Relaxed structures: NbWCrN3

The amount of Sb in NbWCrN3 was varied, by putting it in place of one Nb atom (site 1 of 2) in cells of 36 and 24 atoms. In each cell the atoms and the lattice relaxed.

NbWCrN3 (P3m1), relaxed in PBEsol:
{"group": "P3m1", "cell": {"a": 2.818, "c": 16.582}, "sites": [["Cr", "1a", 0, 0, 0.3361], ["Cr", "1a", 0, 0, 0.6628], ["N", "1b", "1/3", "2/3", 0.2603], ["N", "1b", "1/3", "2/3", 0.5884], ["N", "1b", "1/3", "2/3", 0.9164], ["N", "1c", "2/3", "1/3", 0.0883], ["N", "1c", "2/3", "1/3", 0.4093], ["N", "1c", "2/3", "1/3", 0.737], ["Nb", "1a", 0, 0, 0.4994], ["Nb", "1a", 0, 0, 0.8254], ["W", "1a", 0, 0, 0.0012], ["W", "1a", 0, 0, 0.1755]]}

NbWCrN3 (P3m1), relaxed in r2SCAN:
{"group": "P3m1", "cell": {"a": 2.835, "c": 16.659}, "sites": [["Cr", "1a", 0, 0, 0.3359], ["Cr", "1a", 0, 0, 0.6627], ["N", "1b", "1/3", "2/3", 0.2603], ["N", "1b", "1/3", "2/3", 0.5884], ["N", "1b", "1/3", "2/3", 0.9167], ["N", "1c", "2/3", "1/3", 0.0884], ["N", "1c", "2/3", "1/3", 0.4091], ["N", "1c", "2/3", "1/3", 0.7368], ["Nb", "1a", 0, 0, 0.4993], ["Nb", "1a", 0, 0, 0.8252], ["W", "1a", 0, 0, 0.0014], ["W", "1a", 0, 0, 0.1757]]}

Sb substituting for Nb (site 1 of 2) in NbWCrN3 (P3m1), 25% Sb, spin-polarized, relaxed in PBEsol:
24
Lattice="2.8657 0 0 -1.4329 2.4818 0 0 0 35.4741" pbc="T T T"
N 1.433 0.827 0.776
W 0 0 2.234
N 0 1.655 3.536
Cr 0 0 5.03
N 1.433 0.827 5.744
Sb 0 0 8.892
N 0 1.655 11.985
Cr 0 0 12.704
N 1.433 0.827 14.163
Nb 0 0 15.497
N 0 1.655 17.018
W 0 0 18.398
N 1.433 0.827 19.824
W 0 0 21.264
N 0 1.655 22.651
Cr 0 0 23.903
N 1.433 0.827 25.114
Nb 0 0 26.592
N 0 1.655 28.052
Cr 0 0 29.28
N 1.433 0.827 30.506
Nb 0 0 31.954
N 0 1.655 33.454
W 0 0 34.854

Sb substituting for Nb (site 1 of 2) in NbWCrN3 (P3m1), 25% Sb, spin-polarized, relaxed in r2SCAN (doubtful):
24
Lattice="2.918 0 0 -1.459 2.5271 0 0 0 36.1538" pbc="T T T"
N 1.459 0.842 0.587
W 0 0 2.04
N 0 1.685 3.325
Cr 0 0 4.854
N 1.459 0.842 5.544
Sb 0 0 9.064
N 0 1.685 12.516
Cr 0 0 13.208
N 1.459 0.842 14.714
Nb 0 0 16.026
N 0 1.685 17.549
W 0 0 18.929
N 1.459 0.842 20.333
W 0 0 21.775
N 0 1.685 23.157
Cr 0 0 24.45
N 1.459 0.842 25.614
Nb 0 0 27.11
N 0 1.685 28.568
Cr 0 0 29.776
N 1.459 0.842 31.01
Nb 0 0 32.455
N 0 1.685 33.966
W 0 0 35.353
